Bi2Sc4SeTe8 (Cm)

Bi2Sc4SeTe8 was modelled from Bi2Sb4SeTe8 (Cm; itself made from Sb2Te3 by substitution) by replacing Sb by Sc.

Method
VASP relaxed the cell in r2SCAN+D3(BJ), with PBE PAW potentials (Sc_sv, Se, Te, Bi_d), a 450 eV cutoff, Gaussian smearing of 0.02 eV. A copy was also relaxed with PBE+D3(BJ) (VASP).

Computing times, on virtual CPUs of a shared server
Method | k-points | One run
r2SCAN+D3(BJ) (VASP) | 6×6×3 | 3.8 min on 12 CPUs
PBE+D3(BJ) (VASP) | 6×6×3 | 5.4 min on 4 CPUs
r2SCAN+rVV10 (VASP) | 6×6×3 | 11 min on 6 CPUs
One run is the wall time to compute the 15-atom cell from scratch, at fixed geometry with those k-points, plus any analysis of its bands, orbitals and charges, which differs between methods.

Spin-orbit coupling is left out of the properties listed below, though the crystal holds Bi and Te.

Structure
The crystal is monoclinic (Cm). Its primitive cell in extended XYZ format, in Å:
15
Lattice="0 4.1682 0 -4.8581 -2.0841 9.8626 11.274 0 0.2047" pbc="T T T"
Se 4.505 2.084 6.188
Sc 1.049 2.084 2.012
Sc 6.849 2.084 4.834
Sc -0.484 0 5.17
Sc 8.491 0 1.572
Te 2.677 0 9.682
Te 0.517 2.084 6.894
Te -0.066 0 0.173
Te 6.04 0 3.052
Te 3.709 2.084 0.722
Te 9.613 2.084 3.488
Te 1.974 0 3.731
Te 8.083 0 6.56
Bi 5.104 0 7.977
Bi -1.876 2.084 8.619

Properties
Method | Band gap (eV) | Formation energy (eV/atom) | Volume per atom (Å³) | Harmonic-mean hole mass (m_e)
r2SCAN+D3(BJ) | 0.85 | −1.050 | 31.17 | 0.46
PBE+D3(BJ) | 0.47 | −0.883 | 29.89 | 0.34

In r2SCAN+D3(BJ) the gap is indirect; the valence edge is mainly Te p; the conduction edge is mainly Sc d.